Orthorhombic Mn2CuSi2 from first principles

The starting structure is that of CuCo2Ge2 (Pmma), with Co replaced by Mn, and Ge replaced by Si.

VASP relaxed the atoms and the lattice in PBE, with PBE PAW potentials (Si, Mn_pv, Cu), a 520 eV cutoff, Gaussian smearing of 0.1 eV and 6×4×4 k-points along the computed cell's own vectors. The spins are collinear and spin–orbit coupling is left out, so no moment has an orbital part. An atom's moment is the part within a sphere round it, so the atoms' moments needn't add up to the cell's. In a test, such moments on V to Ni lay typically 0.2 to 0.4 μB from measured ordered moments. In a test, a search of spin orders like the one below ended with antiparallel spins for three in four known antiferromagnets, and with parallel ones for seven in eight ferromagnets.

Computing times, on virtual CPUs of a shared Intel Xeon server
Method | k-points | Work | Runs | Total CPU time
PBE (VASP) | 6×4×4 | 1 cell of 20 atoms, relaxed | 9 | 6.8 h
A total includes any relaxation, mostly from another method's geometry, and further runs for band edges, spin states, other properties or references, whose cells and meshes can differ.

The PBE formation energy is against the pure elements, each relaxed by the same method, and has no fitted corrections. In a test on known compounds, such values lay typically 0.05 eV per atom from measured enthalpies, and over 0.18 in one case of ten. It doesn't show whether the crystal is stable against other compounds.

The crystal is orthorhombic (Pmma). Its 20-atom cell in POSCAR format:
Mn2CuSi2
1.0
-4.926 0 0
0 0 -6.5664
0 -7.8747 0
Si Mn Cu
8 8 4
Direct
0.25 0.6142 0
0.75 0.3858 0
0.25 0.1961 0.75
0.75 0.8039 0.75
0.25 0.6142 0.5
0.75 0.3858 0.5
0.25 0.1961 0.25
0.75 0.8039 0.25
0.25 0.8398 0.75
0.75 0.1602 0.75
0 0.5 0.75
0.5 0.5 0.75
0.25 0.8398 0.25
0.75 0.1602 0.25
0 0.5 0.25
0.5 0.5 0.25
0.5 0 0
0 0 0
0.5 0 0.5
0 0 0.5

Spin moments in μB, in the same order of atoms:
PBE: 0.00 0.00 −0.09 −0.09 0.00 0.00 0.09 0.09 1.73 1.73 1.60 1.60 −1.73 −1.73 −1.60 −1.60 0.00 0.00 0.00 0.00

Net spin moment of the 20-atom cell: PBE gives 0.00 μB
Formation energy: PBE gives −0.240 eV/atom
Volume: PBE gives 12.74 Å³ per atom

In PBE the state given has antiparallel spins that cancel, and no gap or one of under 0.1 eV. Its spins started with sizes of 4 μB on Mn. The cell was doubled to hold this order. The crystal was first relaxed from a start with parallel spins, and two other patterns of signs were then tried at that geometry. The lower lay 12 meV per atom of Mn below the first state, so it was relaxed in its turn and is the one given. The first had parallel spins, with a net moment of 12.90 μB for this cell. An order that wasn't tried may lie lower. The relaxation kept the symmetry of the atoms and their starting spins. Any distortions of under 0.02 Å were then averaged out.